Relaxed structures: Na4PNCl2

In Na4PNCl2, every Cl atom was replaced by F, Br or I. Each began in the structure of Na4PNCl2, and the atoms and the lattice relaxed within its symmetry.

Na4PNCl2 (P3m1), unstable to distortion according to a learned potential, relaxed in PBE (VASP):
{"group": "P3m1", "cell": {"a": 4.068, "c": 11.975}, "sites": [["Cl", "1b", "1/3", "2/3", 0.131], ["Cl", "1b", "1/3", "2/3", 0.8381], ["N", "1a", 0, 0, 0.5707], ["Na", "1a", 0, 0, 0.9912], ["Na", "1b", "1/3", "2/3", 0.5508], ["Na", "1c", "2/3", "1/3", 0.2748], ["Na", "1c", "2/3", "1/3", 0.7089], ["P", "1a", 0, 0, 0.4345]]}

Na4PNBr2 (P3m1), held on the lattice of Na4PNCl2, relaxed in PBE (VASP):
{"group": "P3m1", "cell": {"a": 4.068, "c": 11.973}, "sites": [["Br", "1b", "1/3", "2/3", 0.1379], ["Br", "1b", "1/3", "2/3", 0.835], ["N", "1a", 0, 0, 0.5715], ["Na", "1a", 0, 0, 0.9898], ["Na", "1b", "1/3", "2/3", 0.5501], ["Na", "1c", "2/3", "1/3", 0.2837], ["Na", "1c", "2/3", "1/3", 0.6966], ["P", "1a", 0, 0, 0.4354]]}
